Crystal record: HgSnBi2 (R-3m)

The starting structure is a calculated one from the Alexandria database (agm001941552).

r2SCAN: meta-GGA DFT (our DFT code), gave the structure
HSE06: hybrid DFT (our DFT code), at the r2SCAN geometry
PBEsol: plane-wave DFT (our DFT code), relaxed for itself
PET-OMat-S: machine-learned potential, relaxed for itself

Computing times, on virtual CPUs of a shared AMD EPYC server
Method | k-points | One run
r2SCAN (our DFT code) | 10×10×10 | 75 s on 1 CPU
r2SCAN (GPAW) | 10×10×10 | not given
PBEsol (our DFT code) | 10×10×10 | 41 s on 1 CPU
OFR2 (VASP) | 10×10×10 | not given
r2SCAN+rVV10 (VASP) | 10×10×10 | not given
HSE06 (our DFT code) | 10×10×10 | 59 s on 12 CPUs
HSE12 (our DFT code) | 10×10×10 | 68 s on 12 CPUs
PET-OMat-S | n/a | under 1 s on 1 CPU
One run is the wall time to compute the 4-atom cell from scratch, at fixed geometry with those k-points, plus any analysis of its bands, orbitals and charges, which differs between methods.

The Fermi velocity is from interpolated bands, which at times puts it 10 to 20% too low. HSE06 tends to make a metal's bands too wide and its moments too large, so a GGA is often nearer to measurement. The density of states is a broadened average over interpolated bands, and can be 20% or more from the value at the Fermi level itself.

Trigonal, R-3m (No. 166, hexagonal axes), with a = 4.404 Å, c = 21.697 Å
Sn 3b (0, 0, 1/2)
Hg 3a (0, 0, 0)
Bi 6c (0, 0, 0.2499)

Property | Method and value
Formation energy (eV/atom) | r2SCAN gives 0.126, PBEsol gives 0.058, PET-OMat-S gives 0.102
Volume per atom (Å³) | r2SCAN gives 30.37, PBEsol gives 29.38, PET-OMat-S gives 31.33
Bulk modulus (GPa) | PBEsol gives 55, PET-OMat-S gives 38
Density of states at E_F (states/eV per atom) | r2SCAN gives 0.55, HSE06 gives 0.50, PBEsol gives 0.54
Shear modulus (GPa) | PBEsol gives 16, PET-OMat-S gives 8
Debye temperature from elasticity (K) | PBEsol gives 135, PET-OMat-S gives 94
Highest phonon at Γ (cm⁻¹) | PBEsol gives 108, PET-OMat-S gives 104
Mean Fermi velocity (10⁵ m/s) | r2SCAN gives 10.4, HSE06 gives 11.3, PBEsol gives 10.8

It has no band gap in r2SCAN. It has none in HSE06 or HSE12 either.

At 0 K, PBEsol finds no imaginary vibration at the zone centre, though PET-OMat-S finds it unstable, with imaginary vibration in a supercell of 16 atoms (down to 27i cm⁻¹). In r2SCAN it is unstable against its elements.